Tetragonal Ba2AlBi5 from first principles

The starting structure is a calculated one from the Alexandria database (agm003472304).

Structure relaxed by PBEsol in a DFT program. Relaxed separately: the machine-learned potential PET-OMat-S and r2SCAN.

Computing times, on virtual CPUs of a shared Intel Xeon server
Method | k-points | One run
PBEsol | 8×8×8 | 3.5 min on 1 CPU
r2SCAN | 8×8×8 | 2.5 min on 2 CPUs
PET-OMat-S | n/a | under 1 s on 1 CPU
One run is the wall time to compute the 8-atom cell from scratch, at fixed geometry with those k-points, plus any analysis of its bands, orbitals and charges, which differs between methods.

The density of states is a broadened average over interpolated bands, and can be 20% or more from the value at the Fermi level itself.

data_Ba2AlBi5
_symmetry_space_group_name_H-M 'I4mm'
_symmetry_Int_Tables_number 107
_cell_length_a 6.997
_cell_length_b 6.997
_cell_length_c 10.473
_cell_angle_alpha 90
_cell_angle_beta 90
_cell_angle_gamma 90
loop_
_atom_site_label
_atom_site_fract_x
_atom_site_fract_y
_atom_site_fract_z
Al1 0 0 0.9137
Ba1 0 0.5 0.495
Bi1 0 0 0.4849
Bi2 0.2508 0.2508 0.2442

At 0 K, PBEsol finds no imaginary vibration at the zone centre, though PET-OMat-S finds a vibration that is very soft or unstable.

Formation energy (eV/atom): PBEsol gives −0.448, PET-OMat-S gives −0.368, r2SCAN gives −0.452
Volume per atom (Å³): PBEsol gives 32.05, PET-OMat-S gives 34.71, r2SCAN gives 34.30
Bulk modulus (GPa): PBEsol gives 37, PET-OMat-S gives 33, r2SCAN gives 29
Density of states at E_F (states/eV per atom): PBEsol gives 0.60, r2SCAN gives 0.60
Shear modulus (GPa): PBEsol gives 16, PET-OMat-S gives 15, r2SCAN gives 11
Debye temperature from elasticity (K): PBEsol gives 144, PET-OMat-S gives 137, r2SCAN gives 119

It has no band gap in PBEsol, and the states at the Fermi level are mainly Bi p. The hybrid HSE06 in a DFT program has no result, as it relaxes the crystal to another structure. The hybrid HISS in a DFT program has no result, as it relaxes the crystal to another structure.